RuIrCo (Imm2)

The starting structure is that of Co (Fm-3m), with 1/3 of the Co replaced by Ir and 1/3 of the Co replaced by Ru in one ordered arrangement.

Structure relaxed by PBE in the program VASP. Relaxed separately: the machine-learned potential MACE-MPA-0.

Computing times, on virtual CPUs of a shared server
Method | k-points | One run
PBE (VASP) | 14×14×14 | 1.9 min on 4 CPUs
MACE-MPA-0 | n/a | under 1 s on 1 CPU
One run is the wall time to compute the 3-atom cell from scratch, at fixed geometry with those k-points, plus any analysis of its bands, orbitals and charges, which differs between methods.

The density of states is a broadened average over interpolated bands, and can be 20% or more from the value at the Fermi level itself. The Fermi velocity is from interpolated bands, which at times puts it 10 to 20% too low. Bulk RuIrCo was computed with parallel spins. At its relaxed geometry under PBE, the lower of two antiparallel starts ends within 15 meV per magnetic atom, so the true order is left open.

Orthorhombic, Imm2 (No. 44), with a = 2.678 Å, b = 3.695 Å, c = 7.894 Å
Co 2a (0, 0, 0.334)
Ru 2a (0, 0, 0.997)
Ir 2a (0, 0, 0.668)

Property | PBE | MACE-MPA-0
Formation energy (eV/atom) | 0.023 | 0.049
Spin moment per atom (μB) | 0.27 | n/a
Volume per atom (Å³) | 13.02 | 13.20
Bulk modulus (GPa) | n/a | 293
Density of states at E_F (states/eV per atom) | 1.15 | n/a
Mean Fermi velocity (10⁵ m/s) | 3.8 | n/a

It has no band gap in PBE, and the states at the Fermi level are mainly Co d, Ru d and Ir d.

At 0 K, MACE-MPA-0 finds no imaginary vibration in a supercell of 48 atoms. In PBE it is unstable against its elements.